Relaxed structures: Ba2PbS3

The Pb and Ba atoms of Ba2PbS3 were arranged in different patterns on the sites that they share. All patterns used one cell of 12 atoms with 6 of these sites, and the atoms and the lattice relaxed.

Ba2PbS3 (P-3m1), P-3m1 order with 33% unlike pairs, relaxed in HSE06 (VASP):
{"group": "P-3m1", "cell": {"a": 4.435, "c": 10.809}, "sites": [["Ba", "2d", "1/3", "2/3", 0.6741], ["Pb", "1a", 0, 0, 0], ["S", "1b", 0, 0, 0.5], ["S", "2d", "1/3", "2/3", 0.1553]]}

Ba2PbS3 (P-3m1), P-3m1 order with 33% unlike pairs, relaxed in PBEsol (Quantum ESPRESSO):
{"group": "P-3m1", "cell": {"a": 4.392, "c": 10.685}, "sites": [["Ba", "2d", "1/3", "2/3", 0.6748], ["Pb", "1a", 0, 0, 0], ["S", "1b", 0, 0, 0.5], ["S", "2d", "1/3", "2/3", 0.1549]]}

Ba2PbS3 (P-3m1), P-3m1 order with 33% unlike pairs, relaxed in r2SCAN (VASP):
{"group": "P-3m1", "cell": {"a": 4.448, "c": 10.815}, "sites": [["Ba", "2d", "1/3", "2/3", 0.3254], ["Pb", "1a", 0, 0, 0], ["S", "1b", 0, 0, 0.5], ["S", "2d", "1/3", "2/3", 0.845]]}

Ba2PbS3 (P-3m1), P3m1 order with 33% unlike pairs, relaxed in HSE06 (VASP):
{"group": "P-3m1", "cell": {"a": 4.434, "c": 10.809}, "sites": [["Ba", "2d", "1/3", "2/3", 0.3258], ["Pb", "1a", 0, 0, 0], ["S", "1b", 0, 0, 0.5], ["S", "2d", "1/3", "2/3", 0.8447]]}

Ba2PbS3 (P-3m1), P3m1 order with 33% unlike pairs, relaxed in PBEsol (Quantum ESPRESSO):
{"group": "P-3m1", "cell": {"a": 4.392, "c": 10.685}, "sites": [["Ba", "2d", "1/3", "2/3", 0.8252], ["Pb", "1b", 0, 0, 0.5], ["S", "1a", 0, 0, 0], ["S", "2d", "1/3", "2/3", 0.3451]]}

Ba2PbS3 (P-3m1), P3m1 order with 33% unlike pairs, relaxed in r2SCAN (VASP):
{"group": "P-3m1", "cell": {"a": 4.448, "c": 10.816}, "sites": [["Ba", "2d", "1/3", "2/3", 0.3254], ["Pb", "1a", 0, 0, 0], ["S", "1b", 0, 0, 0.5], ["S", "2d", "1/3", "2/3", 0.845]]}

Ba2PbS3 (P-3m1), P-3m1 order with 17% unlike pairs, relaxed in HSE06 (VASP):
{"group": "P-3m1", "cell": {"a": 4.434, "c": 21.603}, "sites": [["Ba", "2c", 0, 0, 0.2386], ["Ba", "2d", "1/3", "2/3", 0.4129], ["Pb", "2d", "1/3", "2/3", 0.9241], ["S", "1a", 0, 0, 0], ["S", "1b", 0, 0, 0.5], ["S", "2d", "1/3", "2/3", 0.1533], ["S", "2d", "1/3", "2/3", 0.6743]]}

Ba2PbS3 (P-3m1), P-3m1 order with 17% unlike pairs, relaxed in PBEsol (Quantum ESPRESSO):
{"group": "P-3m1", "cell": {"a": 4.392, "c": 21.358}, "sites": [["Ba", "2c", 0, 0, 0.2377], ["Ba", "2d", "1/3", "2/3", 0.4126], ["Pb", "2d", "1/3", "2/3", 0.9246], ["S", "1a", 0, 0, 0], ["S", "1b", 0, 0, 0.5], ["S", "2d", "1/3", "2/3", 0.1526], ["S", "2d", "1/3", "2/3", 0.6748]]}

Ba2PbS3 (P-3m1), P-3m1 order with 17% unlike pairs, relaxed in r2SCAN (VASP):
{"group": "P-3m1", "cell": {"a": 4.447, "c": 21.624}, "sites": [["Ba", "2c", 0, 0, 0.238], ["Ba", "2d", "1/3", "2/3", 0.4127], ["Pb", "2d", "1/3", "2/3", 0.9245], ["S", "1a", 0, 0, 0], ["S", "1b", 0, 0, 0.5], ["S", "2d", "1/3", "2/3", 0.1528], ["S", "2d", "1/3", "2/3", 0.6746]]}

Ba2PbS3 (P-3m1), P3m1 order with 17% unlike pairs, relaxed in HSE06 (VASP):
{"group": "P-3m1", "cell": {"a": 4.434, "c": 21.603}, "sites": [["Ba", "2c", 0, 0, 0.2386], ["Ba", "2d", "1/3", "2/3", 0.4129], ["Pb", "2d", "1/3", "2/3", 0.9241], ["S", "1a", 0, 0, 0], ["S", "1b", 0, 0, 0.5], ["S", "2d", "1/3", "2/3", 0.1534], ["S", "2d", "1/3", "2/3", 0.6742]]}

Ba2PbS3 (P-3m1), P3m1 order with 17% unlike pairs, relaxed in PBEsol (Quantum ESPRESSO):
{"group": "P-3m1", "cell": {"a": 4.392, "c": 21.357}, "sites": [["Ba", "2c", 0, 0, 0.2377], ["Ba", "2d", "1/3", "2/3", 0.4126], ["Pb", "2d", "1/3", "2/3", 0.9246], ["S", "1a", 0, 0, 0], ["S", "1b", 0, 0, 0.5], ["S", "2d", "1/3", "2/3", 0.1526], ["S", "2d", "1/3", "2/3", 0.6748]]}

Ba2PbS3 (P-3m1), P3m1 order with 17% unlike pairs, relaxed in r2SCAN (VASP):
{"group": "P-3m1", "cell": {"a": 4.447, "c": 21.624}, "sites": [["Ba", "2c", 0, 0, 0.238], ["Ba", "2d", "1/3", "2/3", 0.4127], ["Pb", "2d", "1/3", "2/3", 0.9245], ["S", "1a", 0, 0, 0], ["S", "1b", 0, 0, 0.5], ["S", "2d", "1/3", "2/3", 0.1529], ["S", "2d", "1/3", "2/3", 0.6746]]}
